Orthorhombic Li5Ir6Al from first principles

This crystal was derived from Mg5Pt6Al (Immm) by replacing Pt by Ir, then replacing Mg by Li.

r2SCAN: meta-GGA DFT, gave the structure
HSE06: hybrid DFT, relaxed for itself
PBEsol: plane-wave DFT, relaxed for itself
PET-OMat-S: machine-learned potential, relaxed for itself

Computing times, on virtual CPUs of a shared AMD EPYC server
Method | k-points | One run
r2SCAN | 7×7×7 | 71 s on 1 CPU
PBEsol | 7×7×7 | 50 s on 1 CPU
r2SCAN+SOC | 7×7×7 | 92 s on 2 CPUs
HSE06 | 7×7×7 | 95 s on 8 CPUs
PET-OMat-S | n/a | under 1 s on 1 CPU
One run is the wall time to compute the 12-atom cell from scratch, at fixed geometry with those k-points, plus any analysis of its bands, orbitals and charges, which differs between methods.

A machine-learned potential finds that this structure, once disturbed, distorts and gains at least 83 meV per atom. HSE06 tends to make a metal's bands too wide and its moments too large, so a GGA is often nearer to measurement. The density of states is a broadened average over interpolated bands, and can be 20% or more from the value at the Fermi level itself.

data_Li5Ir6Al
_symmetry_space_group_name_H-M 'Immm'
_symmetry_Int_Tables_number 71
_cell_length_a 4.098
_cell_length_b 5.787
_cell_length_c 12.269
_cell_angle_alpha 90
_cell_angle_beta 90
_cell_angle_gamma 90
loop_
_atom_site_label
_atom_site_fract_x
_atom_site_fract_y
_atom_site_fract_z
Li1 0 0 0
Li2 0 0 0.341
Li3 0.5 0 0.1652
Al1 0 0.5 0
Ir1 0.5 0.2404 0
Ir2 0 0.245 0.1737

At 0 K, r2SCAN finds a vibration that is very soft or unstable.

Property | Method and value
Formation energy (eV/atom) | r2SCAN gives −0.056, HSE06 gives −0.030, PBEsol gives 0.014, PET-OMat-S gives −0.065
Volume per atom (Å³) | r2SCAN gives 12.12, HSE06 gives 12.05, PBEsol gives 11.97, PET-OMat-S gives 12.44
Density of states within 0.4 eV of E_F (states/eV per atom) | r2SCAN gives 0.82, HSE06 gives 0.66, PBEsol gives 0.86
Highest phonon at Γ (cm⁻¹) | PBEsol gives 562, PET-OMat-S gives 530

It has no band gap in r2SCAN, and the states at the Fermi level are mainly Ir d. It has none in HSE06 either.